Monoclinic Au2AgCu2Zn2 from first principles

Au2AgCu2Zn2 was modelled from Au2AgCu2Ga2 (C2/m) by replacing Ga by Zn.

The geometry is from r2SCAN (our DFT code, 500 eV cutoff) under symmetry constraints. Values from PBEsol (VASP) and the machine-learned potential PET-OMAD-S follow a separate relaxation.

Computing times, on virtual CPUs of a shared AMD EPYC server
Method | k-points | One run
r2SCAN (our DFT code) | 13×13×6 | 2.9 min on 1 CPU
r2SCAN (VASP) | 13×13×6 | not given
PBEsol (VASP) | 13×13×6 | not given
HSE06 (our DFT code) | 11×11×5 | 56 s on 12 CPUs
PET-OMAD-S | n/a | under 1 s on 1 CPU
One run is the wall time to compute the 7-atom cell from scratch, at fixed geometry with those k-points, plus any analysis of its bands, orbitals and charges, which differs between methods.

The density of states is a broadened average over interpolated bands, and can be 20% or more from the value at the Fermi level itself.

Method | Formation energy (eV/atom) | Volume per atom (Å³) | Bulk modulus (GPa) | Density of states at E_F (states/eV per atom)
r2SCAN | −0.096 | 14.65 | n/a | 0.27
PBEsol | −0.101 | 14.34 | n/a | 0.28
PET-OMAD-S | −0.101 | 14.28 | 133 | n/a

It has no band gap in r2SCAN. It has none in HSE06 either.

At 0 K, PET-OMAD-S finds no imaginary vibration in a supercell of 56 atoms.

{"space_group": "C2/m (No. 12)", "abc_angstrom": [9.275, 3.031, 7.307], "angles": [90, 92.95, 90], "sites": [["Cu", "4i", 0.1445, 0, 0.454], ["Zn", "4i", 0.4524, 0, 0.308], ["Ag", "2a", 0, 0, 0], ["Au", "4i", 0.7318, 0, 0.1793]]}